Monoclinic LiNiAs2O7 from first principles

The starting structure is that of LiFeP2O7 (P21), with Fe replaced by Ni, and P replaced by As.

Method
VASP relaxed the atoms and the lattice in PBE+U, with PBE PAW potentials (Li_sv, O, Ni_pv, As), a 520 eV cutoff, Gaussian smearing of 0.05 eV, U = 6.2 eV on Ni d and 5×3×3 k-points along the computed cell's own vectors. r2SCAN was run once at that geometry, with no U, from the same starting spins. The spins are collinear and spin–orbit coupling is left out, so no moment has an orbital part. An atom's moment is the part within a sphere round it, so the atoms' moments needn't add up to the cell's. In a test, such moments on V to Ni lay typically 0.2 to 0.4 μB from measured ordered moments. In a test, a search of spin orders like the one below ended with antiparallel spins for three in four known antiferromagnets, and with parallel ones for seven in eight ferromagnets.

Computing times, on virtual CPUs of a shared server
Method | k-points | Work | Runs | Total CPU time
PBE+U (VASP) | 5×3×3 | 1 cell of 22 atoms, relaxed | 18 | 9.4 h
r2SCAN (VASP) | 5×3×3 | 1 cell of 22 atoms, fixed geometry | 1 | 35 min
A total includes any relaxation, mostly from another method's geometry, and further runs for band edges, spin states, other properties or references, whose cells and meshes can differ.

The PBE+U formation energy is against the pure elements, each relaxed by the same method but with no U on Ni. It includes the fitted corrections of Wang et al. (2021) that the Materials Project uses: −0.687 eV for each O and −2.541 eV for each Ni. In a test on known compounds, such values lay typically 0.05 eV per atom from measured enthalpies, and over 0.18 in one case of ten. It doesn't show whether the crystal is stable against other compounds.

Structure
The crystal is monoclinic, P21 (No. 4), with a = 4.957 Å, b = 8.262 Å, c = 7.415 Å, β = 109.3°. These and the sites are of the conventional cell, and the computed one has 22 atoms.

Element | Site | Position | Spin moment in PBE+U (μB) | Spin moment in r2SCAN (μB)
Li | 2a | 0.5160, 0.1358, 0.6653 | 0.00 | 0.00
O | 2a | 0.8558, 0.3660, 0.2452 | −0.01 | 0.00
O | 2a | 0.2488, 0.1732, 0.1372 | −0.13 | −0.05
O | 2a | 0.2426, 0.7905, 0.1320 | −0.04 | 0.03
O | 2a | 0.2841, 0.9870, 0.4611 | −0.05 | −0.01
O | 2a | 0.2473, 0.6426, 0.5004 | 0.01 | 0.06
O | 2a | 0.2573, 0.3192, 0.6143 | −0.07 | −0.02
O | 2a | 0.7073, 0.0334, 0.1019 | −0.10 | −0.04
Ni | 2a | 0.5102, 0.4991, 0.7271 | 1.43 | 1.02
As | 2a | 0.8896, 0.2069, 0.0881 | 0.02 | 0.01
As | 2a | 0.1012, 0.8262, 0.5091 | 0.01 | 0.01

Results
Property | Method and value
Net spin moment of the 22-atom cell | PBE+U gives 2.00 μB, r2SCAN gives 2.00 μB
Formation energy | PBE+U gives −1.612 eV/atom
Volume | PBE+U gives 13.03 Å³ per atom

In PBE+U the state given has parallel spins, and a gap at the computed k-points. Its spins started with sizes of 1 μB on Ni. The crystal was first relaxed from a start with parallel spins, and one other pattern of signs was then tried at that geometry. The first state is the one given. The other had antiparallel spins that cancel, and lay 15 meV per atom of Ni above it. An order that wasn't tried may lie lower. The same was done from high starting moments on Ni, which ended 18 meV per atom higher, with up to 2.2 μB on Ni. The relaxation kept the symmetry of the atoms and their starting spins. Any distortions of under 0.02 Å were then averaged out.